Relaxed structures: Co2WSi2

Films of Co2WSi2 with (100) faces were cut to different thicknesses. Each has the bulk's composition, and bare surfaces. Indices refer to the conventional cell of the ordered crystal (I4/mmm). The in-plane lattice was held at the bulk's, and all atoms relaxed.

Co2WSi2 (I4/mmm), relaxed in r2SCAN+rVV10:
{"group": "I4/mmm", "cell": {"a": 3.505, "c": 9.801}, "sites": [["Co", "4d", 0, 0.5, 0.25], ["Si", "4e", 0, 0, 0.383], ["W", "2a", 0, 0, 0]]}

The (100) surface of Co2WSi2 (I4/mmm), 3.5 Å film, spin-polarized, relaxed in r2SCAN:
10
Lattice="9.8197 0 0 0 3.512 0 0 0 14.7556" pbc="T T F"
Si 1.355 1.756 6.22
Si 8.465 1.756 6.22
Co 2.755 0 6.425
Co 7.064 0 6.425
W 0 0 7.391
W 4.91 1.756 7.365
Co 2.154 1.756 8.331
Co 7.665 1.756 8.331
Si 3.555 0 8.536
Si 6.264 0 8.536

The (100) surface of Co2WSi2 (I4/mmm), 3.5 Å film, spin-polarized, relaxed in PBEsol:
10
Lattice="9.7988 0 0 0 3.5107 0 0 0 14.7556" pbc="T T F"
Si 1.341 1.755 6.196
Si 8.458 1.755 6.196
Co 2.688 0 6.499
Co 7.11 0 6.499
W 0 0 7.403
W 4.899 1.755 7.353
Co 2.211 1.755 8.256
Co 7.588 1.755 8.256
Si 3.558 0 8.56
Si 6.24 0 8.56

The (100) surface of Co2WSi2 (I4/mmm), 3.5 Å film, spin-polarized, relaxed in r2SCAN+rVV10:
10
Lattice="9.8005 0 0 0 3.5051 0 0 0 14.7556" pbc="T T F"
Si 1.356 1.753 6.213
Si 8.445 1.753 6.213
Co 2.762 0 6.427
Co 7.039 0 6.427
W 0 0 7.393
W 4.9 1.753 7.363
Co 2.139 1.753 8.329
Co 7.662 1.753 8.329
Si 3.545 0 8.543
Si 6.256 0 8.543

The (100) surface of Co2WSi2 (I4/mmm), 5.3 Å film, relaxed in r2SCAN:
15
Lattice="9.8197 0 0 0 3.512 0 0 0 16.5112" pbc="T T F"
Si 1.137 1.756 6.304
Si 8.683 1.756 6.304
Co 2.436 0 6.457
Co 7.384 0 6.457
W 4.91 1.756 7.036
W 0 0 8.256
Si 3.589 0 8.256
Si 6.231 0 8.256
Co 2.262 1.756 8.256
Co 7.558 1.756 8.256
W 4.91 1.756 9.475
Co 2.436 0 10.054
Co 7.384 0 10.054
Si 1.137 1.756 10.207
Si 8.683 1.756 10.207

The (100) surface of Co2WSi2 (I4/mmm), 5.3 Å film, relaxed in PBEsol:
15
Lattice="9.7988 0 0 0 3.5107 0 0 0 16.5112" pbc="T T F"
Si 1.139 1.755 6.301
Si 8.66 1.755 6.301
Co 2.439 0 6.45
Co 7.36 0 6.45
W 4.899 1.755 7.037
W 0 0 8.256
Si 3.574 0 8.256
Si 6.225 0 8.256
Co 2.243 1.755 8.256
Co 7.556 1.755 8.256
W 4.899 1.755 9.475
Co 2.439 0 10.061
Co 7.36 0 10.061
Si 1.139 1.755 10.211
Si 8.66 1.755 10.211

The (100) surface of Co2WSi2 (I4/mmm), 5.3 Å film, relaxed in r2SCAN+rVV10:
15
Lattice="9.8005 0 0 0 3.5051 0 0 0 16.5112" pbc="T T F"
Si 1.136 1.753 6.305
Si 8.664 1.753 6.305
Co 2.438 0 6.458
Co 7.363 0 6.458
W 4.9 1.753 7.033
W 0 0 8.256
Si 3.585 0 8.256
Si 6.216 0 8.256
Co 2.259 1.753 8.256
Co 7.542 1.753 8.256
W 4.9 1.753 9.478
Co 2.438 0 10.053
Co 7.363 0 10.053
Si 1.136 1.753 10.206
Si 8.664 1.753 10.206

The (100) surface of Co2WSi2 (I4/mmm), 7.0 Å film, relaxed in r2SCAN:
20
Lattice="9.8197 0 0 0 3.512 0 0 0 18.2668" pbc="T T F"
Si 1.166 1.756 6.299
Si 8.654 1.756 6.299
Co 2.534 0 6.462
Co 7.285 0 6.462
W 4.91 1.756 6.997
W 0 0 8.145
Co 2.409 1.756 8.181
Co 7.411 1.756 8.181
Si 3.75 0 8.335
Si 6.07 0 8.335
Si 1.16 1.756 9.932
Si 8.659 1.756 9.932
Co 2.501 0 10.086
Co 7.319 0 10.086
W 4.91 1.756 10.122
W 0 0 11.27
Co 2.375 1.756 11.805
Co 7.444 1.756 11.805
Si 3.744 0 11.968
Si 6.075 0 11.968

The (100) surface of Co2WSi2 (I4/mmm), 7.0 Å film, relaxed in PBEsol:
20
Lattice="9.7988 0 0 0 3.5107 0 0 0 18.2668" pbc="T T F"
Si 1.169 1.755 6.285
Si 8.63 1.755 6.285
Co 2.53 0 6.466
Co 7.268 0 6.466
W 4.899 1.755 7.008
W 0 0 8.134
Co 2.398 1.755 8.174
Co 7.401 1.755 8.174
Si 3.739 0 8.343
Si 6.06 0 8.343
Si 1.161 1.755 9.924
Si 8.638 1.755 9.924
Co 2.501 0 10.093
Co 7.297 0 10.093
W 4.899 1.755 10.133
W 0 0 11.258
Co 2.369 1.755 11.801
Co 7.43 1.755 11.801
Si 3.731 0 11.982
Si 6.068 0 11.982

The (100) surface of Co2WSi2 (I4/mmm), 7.0 Å film, relaxed in r2SCAN+rVV10:
20
Lattice="9.8005 0 0 0 3.5051 0 0 0 18.2668" pbc="T T F"
Si 1.165 1.753 6.298
Si 8.635 1.753 6.298
Co 2.538 0 6.463
Co 7.263 0 6.463
W 4.9 1.753 6.995
W 0 0 8.149
Co 2.404 1.753 8.181
Co 7.397 1.753 8.181
Si 3.743 0 8.338
Si 6.058 0 8.338
Si 1.157 1.753 9.929
Si 8.643 1.753 9.929
Co 2.496 0 10.086
Co 7.304 0 10.086
W 4.9 1.753 10.118
W 0 0 11.272
Co 2.363 1.753 11.803
Co 7.438 1.753 11.803
Si 3.735 0 11.969
Si 6.065 0 11.969
